Computed properties of MoW3Se12 (R-3)

MoW3Se12 was derived from WO3 (Im-3) by replacing O by Se, then replacing 25% of the W by Mo in an ordered pattern.

The geometry is from r2SCAN (our DFT code, 500 eV cutoff) under symmetry constraints. Values from the hybrid HSE06 (our DFT code) and PBEsol (our DFT code) follow a separate relaxation.

Computing times, on virtual CPUs of a shared Intel Xeon server
Method | k-points | One run
r2SCAN (our DFT code) | 4×4×4 | 2.6 min on 2 CPUs
PBEsol (our DFT code) | 4×4×4 | 2.7 min on 1 CPU
HSE06 (our DFT code) | 2×2×2 | 2.2 min on 2 CPUs
One run is the wall time to compute the 16-atom cell from scratch, at fixed geometry with those k-points, plus any analysis of its bands, orbitals and charges, which differs between methods. Semilocal runs correct the energies, forces and stresses of HSE06 (our DFT code) for a coarse k-mesh, and a single run's time leaves them out.

Formation energy (eV/atom): r2SCAN gives −0.230, HSE06 gives −0.152, PBEsol gives −0.230
Volume per atom (Å³): r2SCAN gives 22.27, HSE06 gives 21.65, PBEsol gives 21.55
Bulk modulus (GPa): PBEsol gives 91
Shear modulus (GPa): PBEsol gives 61
Debye temperature from elasticity (K): PBEsol gives 334

It has no band gap in r2SCAN. It has none in HSE06 either. GAM in the program VASP disagrees on the formation energy, giving 0.269 eV/atom. The machine-learned potential PET-OMAD-S disagrees on the shear modulus, giving 44 GPa.

At 0 K, r2SCAN finds no imaginary vibration at the zone centre.

The crystal is trigonal (R-3). Its primitive cell in POSCAR format:
MoW3Se12
1.0
4.4686 -4.4686 4.4686
-4.4662 4.4662 4.4637
-4.4662 -4.4637 -4.4662
Se Mo W
12 1 3
Direct
0.155 0.6729 0.8295
0.845 0.3271 0.1705
0.8447 0.6732 0.5183
0.1553 0.3268 0.4817
0.3255 0.1705 0.8434
0.6745 0.8295 0.1566
0.3264 0.4817 0.155
0.6736 0.5183 0.845
0.482 0.1566 0.3271
0.518 0.8434 0.6729
0.1714 0.845 0.3268
0.8286 0.155 0.6732
0.5 0 0
0.5 0.5 0.5
0 0.5 0
0 0 0.5

Mo has 6 Se at 2.49 Å; W has 6 Se at 2.48 to 2.49 Å.